Relaxed structures: RbFeS2

In RbFeS2, one S atom in 20 (2-fold site) was replaced by Cl, Br or Te. All runs used one cell of 40 atoms, in which the atoms and the lattice relaxed.

RbFeS2 (C2/m), spin-polarized, relaxed in PBEsol:
{"group": "C2/m", "cell": {"a": 8.477, "b": 11.396, "c": 5.153, "beta": 127.43}, "sites": [["Fe", "4i", 0, 0, 0.7505], ["Rb", "4g", 0, 0.3289, 0], ["S", "4h", 0, 0.1538, 0.5], ["S", "4i", 0.2423, 0.5, 0.7423]]}

Cl substituting for S (2-fold site) in RbFeS2 (C2/m), 1 in 20, spin-polarized, relaxed in PBEsol:
40
Lattice="-7.7371 -3.375 -5.7193 -7.7371 -3.375 5.7193 -2.5783 10.1234 5.7193" pbc="T T T"
Rb -7.765 -3.332 -1.984
S -7.74 0.012 -1.756
S -10.312 -1.726 0
S -5.162 -1.723 0
Fe -11.599 0.006 0
Fe -9.03 0.01 0
Fe -6.448 0.014 0
Fe -3.873 0.012 0
Fe -1.287 0.002 0
S -10.322 1.746 0
S -5.158 1.751 0
S -10.323 5.006 0
S -12.906 -0.013 1.754
S -7.74 0.012 1.756
S -2.58 0.006 1.755
S -7.735 6.733 1.757
Rb -7.737 3.359 1.917
Rb -12.888 -3.405 1.975
Rb -7.765 -3.332 1.984
Rb -12.86 3.404 1.982
Rb -2.595 3.358 1.972
Rb -10.332 -0.017 3.747
Rb -5.15 -0.03 3.744
Rb -5.123 6.779 3.737
Rb -15.474 -0.016 3.802
S -10.318 -3.369 3.965
S -15.472 3.358 3.962
S -10.301 3.375 3.965
S -5.169 3.362 3.965
S -7.73 -1.643 5.719
S -12.882 1.646 5.719
S -7.74 1.61 5.719
Fe -9.045 3.302 5.719
Fe -6.426 3.295 5.719
Fe -16.765 3.362 5.719
Fe -14.18 3.37 5.719
Fe -11.609 3.389 5.719
S -12.901 5.119 5.719
Cl -7.729 5.176 5.719
S -10.301 3.375 7.473

Br substituting for S (2-fold site) in RbFeS2 (C2/m), 1 in 20, spin-polarized, relaxed in PBEsol:
40
Lattice="-7.757 -3.3901 -5.717 -7.757 -3.3901 5.717 -2.5809 10.1593 5.717" pbc="T T T"
Rb -7.806 -3.331 -1.995
S -7.754 0.032 -1.756
S -10.309 -1.735 0
S -5.179 -1.688 0
Fe -11.614 -0.016 0
Fe -9.044 0.017 0
Fe -6.461 0.046 0
Fe -3.882 0.035 0
Fe -1.293 0 0
S -10.356 1.739 0
S -5.164 1.778 0
S -10.351 5.024 0
S -12.925 -0.051 1.753
S -7.754 0.032 1.756
S -2.589 0.01 1.754
S -7.757 6.753 1.758
Rb -7.755 3.378 1.927
Rb -12.917 -3.438 1.979
Rb -7.806 -3.331 1.995
Rb -12.875 3.414 1.997
Rb -2.597 3.362 1.975
Rb -10.354 -0.028 3.742
Rb -5.16 -0.048 3.738
Rb -5.118 6.804 3.72
Rb -15.512 -0.012 3.79
S -10.346 -3.38 3.963
S -5.168 3.339 3.964
S -15.514 3.363 3.959
S -10.333 3.36 3.965
S -7.752 -1.661 5.717
S -12.927 1.647 5.717
S -7.758 1.595 5.717
Fe -9.081 3.266 5.717
Fe -6.42 3.254 5.717
Fe -16.809 3.365 5.717
Fe -14.221 3.375 5.717
Fe -11.646 3.384 5.717
S -12.932 5.12 5.717
Br -7.744 5.289 5.717
S -10.333 3.36 7.469

Te substituting for S (2-fold site) in RbFeS2 (C2/m), 1 in 20, spin-polarized, relaxed in PBEsol:
40
Lattice="-7.7829 -3.4075 -5.7132 -7.7829 -3.4075 5.7132 -2.5821 10.1945 5.7132" pbc="T T T"
Rb -7.857 -3.347 -2.01
S -7.774 0.051 -1.756
S -10.305 -1.76 0
S -5.205 -1.665 0
Fe -11.636 -0.056 0
Fe -9.065 0.017 0
Fe -3.9 0.046 0
Fe -1.304 -0.005 0
Fe -6.48 0.071 0
S -10.401 1.718 0
S -5.174 1.794 0
S -10.376 5.045 0
S -12.937 -0.098 1.751
S -2.607 0.008 1.752
S -7.774 0.051 1.756
S -7.784 6.787 1.755
Rb -12.968 -3.455 1.968
Rb -7.857 -3.347 2.01
Rb -12.892 3.413 2.012
Rb -7.77 3.418 1.979
Rb -2.585 3.368 1.965
Rb -15.553 0.01 3.734
Rb -10.368 -0.039 3.748
Rb -5.185 -0.047 3.745
Rb -5.109 6.82 3.701
S -10.389 -3.4 3.961
S -10.379 3.319 3.966
S -5.154 3.309 3.963
S -15.567 3.38 3.959
S -7.791 -1.677 5.713
S -12.998 1.631 5.713
S -7.77 1.595 5.713
Fe -9.108 3.27 5.713
Fe -6.425 3.265 5.713
Fe -16.863 3.376 5.713
Fe -14.272 3.379 5.713
Fe -11.69 3.35 5.713
S -12.96 5.102 5.713
Te -7.766 5.378 5.713
S -10.379 3.319 7.461

Te substituting for S (2-fold site) in RbFeS2 (C2/m), 1 in 20, spin-polarized, relaxed in r2SCAN:
40
Lattice="-8.1916 -3.5463 -5.7868 -8.1916 -3.5463 5.7868 -2.6676 10.4953 5.7868" pbc="T T T"
Rb -8.266 -3.478 -2.061
S -8.165 0.055 -1.781
S -10.787 -1.828 0
S -5.476 -1.693 0
Fe -12.218 -0.132 0
Fe -9.524 0.006 0
Fe -4.099 0.03 0
Fe -1.37 -0.027 0
Fe -6.805 0.074 0
S -10.96 1.7 0
S -5.424 1.811 0
S -10.853 5.178 0
S -13.583 -0.195 1.779
S -2.737 -0.021 1.776
S -8.165 0.055 1.781
S -8.153 6.976 1.778
Rb -13.642 -3.629 2.039
Rb -8.143 3.509 2.044
Rb -2.696 3.454 2.029
Rb -8.266 -3.478 2.061
Rb -13.538 3.429 2.063
Rb -5.45 -0.083 3.747
Rb -16.335 -0.037 3.743
Rb -5.346 6.975 3.724
Rb -10.888 -0.092 3.758
S -10.928 -3.568 4.01
S -16.344 3.43 4.009
S -10.896 3.37 4.011
S -5.392 3.352 4.008
S -8.225 -1.796 5.787
S -8.148 1.63 5.787
S -13.64 1.662 5.787
Fe -9.554 3.33 5.787
Fe -6.733 3.321 5.787
Fe -17.708 3.411 5.787
Fe -14.979 3.433 5.787
Fe -12.269 3.406 5.787
S -13.606 5.184 5.787
Te -8.14 5.463 5.787
S -10.896 3.37 7.562
